Crystal record: Pd4Ir4Si3Ge (I4mm)

Pd4Ir4Si3Ge was derived from PdPtGe (P4/nmm) by replacing 75% of the Ge by Si in an ordered pattern, then replacing Pt by Ir.

The geometry is from PBEsol (420 eV cutoff) under symmetry constraints. Values from the hybrid HSE06 and the machine-learned potential PET-OMat-S follow a separate relaxation.

Computing times, on virtual CPUs of a shared AMD EPYC server
Method | k-points | One run
PBEsol | 7×7×7 | 1.7 min on 1 CPU
r2SCAN | 7×7×7 | 86 s on 1 CPU
HISS | 7×7×7 | 82 s on 12 CPUs
HSE06 | 7×7×7 | 80 s on 12 CPUs
PET-OMat-S | n/a | under 1 s on 1 CPU
One run is the wall time to compute the 12-atom cell from scratch, at fixed geometry with those k-points, plus any analysis of its bands, orbitals and charges, which differs between methods.

A machine-learned potential finds that this structure, once disturbed, distorts and gains at least 6 meV per atom. HSE06 tends to make a metal's bands too wide and its moments too large, so a GGA is often nearer to measurement. The density of states is a broadened average over interpolated bands, and can be 20% or more from the value at the Fermi level itself.

The crystal is tetragonal (I4mm). Its primitive cell in fractional coordinates:
a, b, c = 5.409, 5.409, 7.191 Å; α, β, γ = 112.09°, 112.09°, 90°
Si 0.1304 0.1304 0.7607
Si 0.6304 0.6304 0.7607
Si 0.3671 0.8671 0.2341
Ge 0.8746 0.3746 0.2492
Pd 0.9415 0.9415 0.383
Pd 0.4415 0.4415 0.383
Pd 0.557 0.057 0.614
Pd 0.0673 0.5673 0.6346
Ir 0.9982 0.9969 0.9952
Ir 0.4969 0.4982 0.9952
Ir 0.9982 0.4982 0.9952
Ir 0.4969 0.9969 0.9952

Property | Method and value
Formation energy (eV/atom) | PBEsol gives −0.469, HSE06 gives −0.627, PET-OMat-S gives −0.480
Volume per atom (Å³) | PBEsol gives 14.85, HSE06 gives 15.12, PET-OMat-S gives 15.45
Density of states within 0.4 eV of E_F (states/eV per atom) | PBEsol gives 0.55, HSE06 gives 0.34
Highest phonon at Γ (cm⁻¹) | PBEsol gives 441, PET-OMat-S gives 439

It has no band gap in PBEsol, and the states at the Fermi level are mainly Ir d and Pd d. It has none in HISS or HSE06 either.

At 0 K, PBEsol finds it unstable, with imaginary vibration at the zone centre (down to 47i cm⁻¹).